Trigonal CuMnV2O6 from first principles

The starting structure is that of MnNiTi2O6 (R3), with Ti replaced by V, and Ni replaced by Cu.

Method
VASP relaxed the atoms and the lattice in PBE+U, with PBE PAW potentials (O, V_pv, Mn_pv, Cu), a 520 eV cutoff, Gaussian smearing of 0.05 eV, U = 3.25 eV on V d, U = 3.9 eV on Mn d and 6×6×6 k-points along the computed cell's own vectors. r2SCAN was run once at that geometry, with no U, from the same starting spins. The spins are collinear and spin–orbit coupling is left out, so no moment has an orbital part. An atom's moment is the part within a sphere round it, so the atoms' moments needn't add up to the cell's. In a test, such moments on V to Ni lay typically 0.2 to 0.4 μB from measured ordered moments. In a test, a search of spin orders like the one below ended with antiparallel spins for three in four known antiferromagnets, and with parallel ones for seven in eight ferromagnets.

Computing times, on virtual CPUs of a shared server
Method | k-points | Work | Runs | Total CPU time
PBE+U (VASP) | 6×6×6 | 1 cell of 10 atoms, relaxed | 13 | 2.7 h
r2SCAN (VASP) | 6×6×6 | 1 cell of 10 atoms, fixed geometry | 1 | 19 min
A total includes any relaxation, mostly from another method's geometry, and further runs for band edges, spin states, other properties or references, whose cells and meshes can differ.

The PBE+U formation energy is against the pure elements, each relaxed by the same method but with no U on V or Mn. It includes the fitted corrections of Wang et al. (2021) that the Materials Project uses: −0.687 eV for each O, −1.700 eV for each V and −1.668 eV for each Mn. In a test on known compounds, such values lay typically 0.05 eV per atom from measured enthalpies, and over 0.18 in one case of ten. It doesn't show whether the crystal is stable against other compounds.

Results
Property | Method and value
Net spin moment of the 10-atom cell | PBE+U gives 6.00 μB, r2SCAN gives 6.00 μB
Formation energy | PBE+U gives −2.056 eV/atom
Volume | PBE+U gives 10.95 Å³ per atom

In PBE+U the state given has parallel spins, and a gap at the computed k-points. Its spins started with sizes of 3 μB on V, 5 μB on Mn and 1 μB on Cu. The crystal was first relaxed from a start with parallel spins, and two other patterns of signs were then tried at that geometry. The first state is the one given. The nearest other had antiparallel spins that cancel, and lay 6 meV per atom of Mn or V above it. So small a difference leaves the true order open. The relaxation kept the symmetry of the atoms and their starting spins. Any distortions of under 0.02 Å were then averaged out.

Structure
The crystal is trigonal (R3). Its 10-atom cell in extended XYZ format, in Å:
10
Lattice="2.5524 1.4736 4.8517 -2.5524 1.4736 4.8517 0 -2.9473 4.8517" pbc="T T T"
O 0.927 1.604 8.298
O -1.852 0.001 8.298
O 0.925 -1.604 8.298
O -1.025 -1.604 6.135
O 1.901 -0.086 6.135
O -0.876 1.689 6.135
V 0 0 2.189
V 0 0 12.358
Mn 0 0 9.372
Cu 0 0 5.566

Spin moments in μB, in the same order of atoms:
PBE+U: −0.04 −0.04 −0.04 −0.04 −0.04 −0.04 1.22 0.34 4.55 −0.13
r2SCAN: −0.04 −0.04 −0.04 −0.04 −0.04 −0.04 1.21 0.54 4.39 −0.18